Relaxed structures: MoFe2B4

One point defect at a time was put into MoFe2B4: B vacancy (5-fold site); B vacancy (9-fold site). The perfect cell has 35 atoms. Its lattice was held, and the atoms relaxed.

A neutral B vacancy (5-fold site) in MoFe2B4 (Immm), 35-atom cell, spin-polarized, relaxed in PBEsol:
34
Lattice="5.9205 -3.0594 0 2.9603 6.1188 0 -4.4404 -1.5297 6.2475" pbc="T T T"
B 2.955 -1.513 0.903
B 5.921 -1.53 0.918
B 2.965 1.513 0.903
B 5.932 1.542 0.904
B 2.948 4.577 0.904
B 1.471 -1.535 1.887
B 4.448 -1.521 1.899
B 1.473 1.521 1.899
B 4.449 1.535 1.887
B 1.48 4.589 1.903
Fe -0.004 -0.016 2.314
Fe 2.96 0 2.321
Fe 5.925 0.016 2.314
Fe 2.959 3.045 2.317
Fe 5.921 3.074 2.317
Fe 1.48 -1.61 3.939
Fe 4.44 1.61 3.939
Fe -1.48 -1.53 3.954
Fe -1.487 1.541 3.954
Fe 1.487 1.518 3.954
B -0.008 -0.011 4.347
B 2.96 0 4.349
B 0.008 3.071 4.347
B 2.921 -3.059 4.385
B 2.999 3.059 4.385
B -1.501 -0.001 5.324
B 1.481 -0.042 5.311
B -1.481 3.101 5.311
B 1.501 3.06 5.324
Mo -2.979 -1.52 6.245
Mo 0.019 -1.54 6.245
Mo 2.953 -1.544 6.246
Mo 0 1.53 6.237
Mo 2.968 1.544 6.246

A neutral B vacancy (9-fold site) in MoFe2B4 (Immm), 35-atom cell, spin-polarized, relaxed in PBEsol:
34
Lattice="5.9205 -3.0594 0 2.9603 6.1188 0 -4.4404 -1.5297 6.2475" pbc="T T T"
Mo 4.441 -0.002 0.002
Mo 1.479 3.057 0.004
Mo 4.442 3.062 0.004
Mo 7.4 3.061 0.002
B 2.967 -1.517 0.914
B 5.914 -1.543 0.914
B 2.957 1.546 0.916
B 5.921 1.53 0.933
B 2.963 4.573 0.916
B 1.493 -1.524 1.902
B 4.44 -1.53 1.899
B 1.468 1.524 1.902
B 4.45 1.517 1.897
B 1.47 4.602 1.897
Fe 0.004 -0.049 2.312
Fe 2.956 0.049 2.312
Fe 5.95 -0.015 2.293
Fe 5.891 3.075 2.293
Fe 2.96 3.059 2.387
Fe -1.518 -1.507 3.946
Fe -1.48 1.53 3.933
Fe 4.478 1.507 3.946
Fe 1.519 -1.503 3.952
Fe 1.441 1.503 3.952
B 2.923 -3.057 4.338
B -0.006 -0.039 4.349
B 2.966 0.039 4.349
B 0.037 3.057 4.338
B 1.407 -3.06 5.286
B -1.491 0.004 5.331
B 1.48 0 5.347
B -1.469 3.055 5.331
B 1.553 3.06 5.286
Mo -2.96 -1.53 6.244
